Relaxed structures: CaCu4P2

In CaCu4P2, one Cu atom in 16 (6-fold site) was replaced by Co or Pb. All runs used one cell of 28 atoms, in which the atoms and the lattice relaxed.

CaCu4P2 (R-3m), relaxed in r2SCAN+rVV10:
{"group": "R-3m", "cell": {"a": 3.983, "c": 22.219}, "sites": [["Ca", "3a", 0, 0, 0], ["Cu", "6c", 0, 0, 0.1444], ["Cu", "6c", 0, 0, 0.4316], ["P", "6c", 0, 0, 0.2495]]}

CaCu4P2 (R-3m), relaxed in HSE06:
{"group": "R-3m", "cell": {"a": 4.044, "c": 22.334}, "sites": [["Ca", "3a", 0, 0, 0], ["Cu", "6c", 0, 0, 0.1432], ["Cu", "6c", 0, 0, 0.4297], ["P", "6c", 0, 0, 0.2493]]}

Co substituting for Cu (6-fold site) in CaCu4P2 (R-3m), 1 in 16, relaxed in r2SCAN:
{"group": "R3m", "cell": {"a": 7.921, "c": 22.584}, "sites": [["Ca", "3a", 0, 0, 0.5013], ["Ca", "9b", 0.0019, 0.501, 0.4996], ["Co", "3a", 0, 0, 0.9289], ["Cu", "3a", 0, 0, 0.0639], ["Cu", "3a", 0, 0, 0.3544], ["Cu", "3a", 0, 0, 0.6434], ["Cu", "9b", 0.002, 0.501, 0.0692], ["Cu", "9b", 0.0051, 0.5025, 0.6453], ["Cu", "9b", 0.0055, 0.5027, 0.3558], ["Cu", "9b", 0.1671, 0.3342, 0.2645], ["P", "3a", 0, 0, 0.251], ["P", "3a", 0, 0, 0.7479], ["P", "9b", 0.1672, 0.3345, 0.0832], ["P", "9b", 0.1732, 0.3465, 0.5854]]}

Co substituting for Cu (6-fold site) in CaCu4P2 (R-3m), 1 in 16, relaxed in PBEsol:
{"group": "R3m", "cell": {"a": 7.873, "c": 22.324}, "sites": [["Ca", "3a", 0, 0, 0.4986], ["Ca", "9b", 0.1674, 0.3349, 0.8336], ["Co", "3a", 0, 0, 0.0705], ["Cu", "3a", 0, 0, 0.3561], ["Cu", "3a", 0, 0, 0.6444], ["Cu", "3a", 0, 0, 0.9351], ["Cu", "9b", 0.002, 0.501, 0.0692], ["Cu", "9b", 0.1671, 0.3342, 0.2642], ["Cu", "9b", 0.1677, 0.3353, 0.6889], ["Cu", "9b", 0.1681, 0.3362, 0.9773], ["P", "3a", 0, 0, 0.2511], ["P", "3a", 0, 0, 0.7491], ["P", "9b", 0.0011, 0.5005, 0.2501], ["P", "9b", 0.0131, 0.5065, 0.7485]]}

Co substituting for Cu (6-fold site) in CaCu4P2 (R-3m), 1 in 16, relaxed in r2SCAN+rVV10:
{"group": "R3m", "cell": {"a": 7.898, "c": 22.45}, "sites": [["Ca", "3a", 0, 0, 0.5014], ["Ca", "9b", 0.0015, 0.5008, 0.4996], ["Co", "3a", 0, 0, 0.9293], ["Cu", "3a", 0, 0, 0.0633], ["Cu", "3a", 0, 0, 0.3546], ["Cu", "3a", 0, 0, 0.6435], ["Cu", "9b", 0.0019, 0.5009, 0.069], ["Cu", "9b", 0.0044, 0.5022, 0.6452], ["Cu", "9b", 0.0052, 0.5026, 0.3558], ["Cu", "9b", 0.1672, 0.3343, 0.2648], ["P", "3a", 0, 0, 0.2506], ["P", "3a", 0, 0, 0.7484], ["P", "9b", 0.1672, 0.3344, 0.0835], ["P", "9b", 0.1732, 0.3463, 0.585]]}

Co substituting for Cu (6-fold site) in CaCu4P2 (R-3m), 1 in 16, relaxed in HSE06:
{"group": "R3m", "cell": {"a": 8.014, "c": 22.551}, "sites": [["Ca", "3a", 0, 0, 0.0007], ["Ca", "9b", 0.0025, 0.5013, 0.9992], ["Co", "3a", 0, 0, 0.4278], ["Cu", "3a", 0, 0, 0.1422], ["Cu", "3a", 0, 0, 0.5662], ["Cu", "3a", 0, 0, 0.8558], ["Cu", "9b", 0.0022, 0.5011, 0.5707], ["Cu", "9b", 0.0052, 0.5026, 0.8572], ["Cu", "9b", 0.0057, 0.5028, 0.1438], ["Cu", "9b", 0.1671, 0.3342, 0.763], ["P", "3a", 0, 0, 0.2474], ["P", "3a", 0, 0, 0.751], ["P", "9b", 0.1673, 0.3345, 0.5834], ["P", "9b", 0.1746, 0.3492, 0.0856]]}

Pb substituting for Cu (6-fold site) in CaCu4P2 (R-3m), 1 in 16, relaxed in r2SCAN:
{"group": "R3m", "cell": {"a": 8.133, "c": 22.91}, "sites": [["Ca", "3a", 0, 0, 0.9994], ["Ca", "9b", 0.1679, 0.3357, 0.3306], ["Cu", "3a", 0, 0, 0.1475], ["Cu", "3a", 0, 0, 0.5683], ["Cu", "3a", 0, 0, 0.884], ["Cu", "9b", 0.1673, 0.3345, 0.1814], ["Cu", "9b", 0.1681, 0.3361, 0.7631], ["Cu", "9b", 0.1726, 0.3451, 0.8974], ["Cu", "9b", 0.2024, 0.4047, 0.4854], ["P", "3a", 0, 0, 0.2507], ["P", "3a", 0, 0, 0.7491], ["P", "9b", 0.0024, 0.5012, 0.2499], ["P", "9b", 0.0303, 0.5152, 0.7438], ["Pb", "3a", 0, 0, 0.4467]]}

Pb substituting for Cu (6-fold site) in CaCu4P2 (R-3m), 1 in 16, relaxed in PBEsol:
{"group": "R3m", "cell": {"a": 8.094, "c": 22.345}, "sites": [["Ca", "3a", 0, 0, 0.4954], ["Ca", "9b", 0.1683, 0.3367, 0.8316], ["Cu", "3a", 0, 0, 0.0684], ["Cu", "3a", 0, 0, 0.3711], ["Cu", "3a", 0, 0, 0.6461], ["Cu", "9b", 0.0016, 0.5008, 0.9306], ["Cu", "9b", 0.1677, 0.3353, 0.6837], ["Cu", "9b", 0.1707, 0.3414, 0.3996], ["Cu", "9b", 0.1878, 0.3757, 0.9834], ["P", "3a", 0, 0, 0.2524], ["P", "3a", 0, 0, 0.7515], ["P", "9b", 0.0015, 0.5008, 0.7511], ["P", "9b", 0.0382, 0.5191, 0.2449], ["Pb", "3a", 0, 0, 0.9407]]}

Pb substituting for Cu (6-fold site) in CaCu4P2 (R-3m), 1 in 16, relaxed in r2SCAN+rVV10:
{"group": "R3m", "cell": {"a": 8.105, "c": 22.705}, "sites": [["Ca", "3a", 0, 0, 0.5021], ["Ca", "9b", 0.0026, 0.5013, 0.5023], ["Cu", "3a", 0, 0, 0.3526], ["Cu", "3a", 0, 0, 0.6196], ["Cu", "3a", 0, 0, 0.9317], ["Cu", "9b", 0.0016, 0.5008, 0.6515], ["Cu", "9b", 0.0022, 0.5011, 0.0696], ["Cu", "9b", 0.0111, 0.5055, 0.9357], ["Cu", "9b", 0.0627, 0.5313, 0.3485], ["P", "3a", 0, 0, 0.2487], ["P", "3a", 0, 0, 0.7502], ["P", "9b", 0.1677, 0.3354, 0.5828], ["P", "9b", 0.1825, 0.365, 0.0897], ["Pb", "3a", 0, 0, 0.0544]]}

Pb substituting for Cu (6-fold site) in CaCu4P2 (R-3m), 1 in 16, relaxed in HSE06:
{"group": "R3m", "cell": {"a": 8.226, "c": 22.811}, "sites": [["Ca", "3a", 0, 0, 0.5015], ["Ca", "9b", 0.0014, 0.5007, 0.5028], ["Cu", "3a", 0, 0, 0.3559], ["Cu", "3a", 0, 0, 0.6213], ["Cu", "3a", 0, 0, 0.9303], ["Cu", "9b", 0.0009, 0.5004, 0.0733], ["Cu", "9b", 0.0086, 0.5043, 0.932], ["Cu", "9b", 0.0612, 0.5306, 0.35], ["Cu", "9b", 0.1679, 0.3359, 0.9823], ["P", "3a", 0, 0, 0.2506], ["P", "3a", 0, 0, 0.75], ["P", "9b", 0.1673, 0.3346, 0.5833], ["P", "9b", 0.1808, 0.3616, 0.0888], ["Pb", "3a", 0, 0, 0.0529]]}
